Relaxed structures: ScZr2Al

In ScZr2Al, every Sc atom was replaced by Mg, Y or Hf. Each began in the structure of ScZr2Al, and the atoms and the lattice relaxed within its symmetry.

ScZr2Al (P4/mmm), relaxed in optPBE-vdW (VASP):
{"group": "P4/mmm", "cell": {"a": 4.387, "c": 4.385}, "sites": [["Al", "1c", 0.5, 0.5, 0], ["Sc", "1a", 0, 0, 0], ["Zr", "2e", 0, 0.5, 0.5]]}

ScZr2Al (P4/mmm), relaxed in rVV10 (VASP):
{"group": "P4/mmm", "cell": {"a": 4.396, "c": 4.374}, "sites": [["Al", "1c", 0.5, 0.5, 0], ["Sc", "1a", 0, 0, 0], ["Zr", "2e", 0, 0.5, 0.5]]}

MgZr2Al (P4/mmm), relaxed in r2SCAN (our DFT code):
{"group": "P4/mmm", "cell": {"a": 4.39, "c": 4.244}, "sites": [["Al", "1c", 0.5, 0.5, 0], ["Mg", "1a", 0, 0, 0], ["Zr", "2e", 0, 0.5, 0.5]]}

MgZr2Al (P4/mmm), relaxed in PBEsol (our DFT code):
{"group": "P4/mmm", "cell": {"a": 4.337, "c": 4.228}, "sites": [["Al", "1c", 0.5, 0.5, 0], ["Mg", "1a", 0, 0, 0], ["Zr", "2e", 0, 0.5, 0.5]]}

MgZr2Al (P4/mmm), relaxed in optPBE-vdW (VASP):
{"group": "P4/mmm", "cell": {"a": 4.39, "c": 4.278}, "sites": [["Al", "1c", 0.5, 0.5, 0], ["Mg", "1a", 0, 0, 0], ["Zr", "2e", 0, 0.5, 0.5]]}

MgZr2Al (P4/mmm), relaxed in rVV10 (VASP):
{"group": "P4/mmm", "cell": {"a": 4.412, "c": 4.23}, "sites": [["Al", "1c", 0.5, 0.5, 0], ["Mg", "1a", 0, 0, 0], ["Zr", "2e", 0, 0.5, 0.5]]}

MgZr2Al (P4/mmm), relaxed in HSE06 (our DFT code):
{"group": "P4/mmm", "cell": {"a": 4.415, "c": 4.183}, "sites": [["Al", "1c", 0.5, 0.5, 0], ["Mg", "1a", 0, 0, 0], ["Zr", "2e", 0, 0.5, 0.5]]}

YZr2Al (P4/mmm), relaxed in PBEsol (our DFT code):
{"group": "P4/mmm", "cell": {"a": 4.436, "c": 4.435}, "sites": [["Al", "1c", 0.5, 0.5, 0], ["Y", "1a", 0, 0, 0], ["Zr", "2e", 0, 0.5, 0.5]]}

YZr2Al (P4/mmm), relaxed in optPBE-vdW (VASP):
{"group": "P4/mmm", "cell": {"a": 4.494, "c": 4.514}, "sites": [["Al", "1c", 0.5, 0.5, 0], ["Y", "1a", 0, 0, 0], ["Zr", "2e", 0, 0.5, 0.5]]}

YZr2Al (P4/mmm), relaxed in rVV10 (VASP):
{"group": "P4/mmm", "cell": {"a": 4.502, "c": 4.513}, "sites": [["Al", "1c", 0.5, 0.5, 0], ["Y", "1a", 0, 0, 0], ["Zr", "2e", 0, 0.5, 0.5]]}

YZr2Al (P4/mmm), relaxed in HSE12 (our DFT code):
{"group": "P4/mmm", "cell": {"a": 4.492, "c": 4.483}, "sites": [["Al", "1c", 0.5, 0.5, 0], ["Y", "1a", 0, 0, 0], ["Zr", "2e", 0, 0.5, 0.5]]}

YZr2Al (P4/mmm), relaxed in HSE06 (our DFT code):
{"group": "P4/mmm", "cell": {"a": 4.489, "c": 4.49}, "sites": [["Al", "1c", 0.5, 0.5, 0], ["Y", "1a", 0, 0, 0], ["Zr", "2e", 0, 0.5, 0.5]]}

HfZr2Al (P4/mmm), relaxed in PBEsol (our DFT code):
{"group": "P4/mmm", "cell": {"a": 4.317, "c": 4.31}, "sites": [["Al", "1c", 0.5, 0.5, 0], ["Hf", "1a", 0, 0, 0], ["Zr", "2e", 0, 0.5, 0.5]]}

HfZr2Al (P4/mmm), relaxed in optPBE-vdW (VASP):
{"group": "P4/mmm", "cell": {"a": 4.377, "c": 4.365}, "sites": [["Al", "1c", 0.5, 0.5, 0], ["Hf", "1a", 0, 0, 0], ["Zr", "2e", 0, 0.5, 0.5]]}

HfZr2Al (P4/mmm), relaxed in rVV10 (VASP):
{"group": "P4/mmm", "cell": {"a": 4.387, "c": 4.374}, "sites": [["Al", "1c", 0.5, 0.5, 0], ["Hf", "1a", 0, 0, 0], ["Zr", "2e", 0, 0.5, 0.5]]}

HfZr2Al (P4/mmm), relaxed in HSE06 (our DFT code):
{"group": "P4/mmm", "cell": {"a": 4.363, "c": 4.359}, "sites": [["Al", "1c", 0.5, 0.5, 0], ["Hf", "1a", 0, 0, 0], ["Zr", "2e", 0, 0.5, 0.5]]}

YZr2Al (P4/mmm), held on the lattice of ScZr2Al, relaxed in r2SCAN (our DFT code):
{"group": "P4/mmm", "cell": {"a": 4.377, "c": 4.381}, "sites": [["Al", "1c", 0.5, 0.5, 0], ["Y", "1a", 0, 0, 0], ["Zr", "2e", 0, 0.5, 0.5]]}

YZr2Al (P4/mmm), held on the lattice of ScZr2Al, relaxed in PBEsol (our DFT code):
{"group": "P4/mmm", "cell": {"a": 4.329, "c": 4.326}, "sites": [["Al", "1c", 0.5, 0.5, 0], ["Y", "1a", 0, 0, 0], ["Zr", "2e", 0, 0.5, 0.5]]}

YZr2Al (P4/mmm), held on the lattice of ScZr2Al, relaxed in optPBE-vdW (VASP):
{"group": "P4/mmm", "cell": {"a": 4.387, "c": 4.385}, "sites": [["Al", "1c", 0.5, 0.5, 0], ["Y", "1a", 0, 0, 0], ["Zr", "2e", 0, 0.5, 0.5]]}

YZr2Al (P4/mmm), held on the lattice of ScZr2Al, relaxed in rVV10 (VASP):
{"group": "P4/mmm", "cell": {"a": 4.396, "c": 4.374}, "sites": [["Al", "1c", 0.5, 0.5, 0], ["Y", "1a", 0, 0, 0], ["Zr", "2e", 0, 0.5, 0.5]]}

YZr2Al (P4/mmm), held on the lattice of ScZr2Al, relaxed in HSE06 (our DFT code):
{"group": "P4/mmm", "cell": {"a": 4.371, "c": 4.397}, "sites": [["Al", "1c", 0.5, 0.5, 0], ["Y", "1a", 0, 0, 0], ["Zr", "2e", 0, 0.5, 0.5]]}
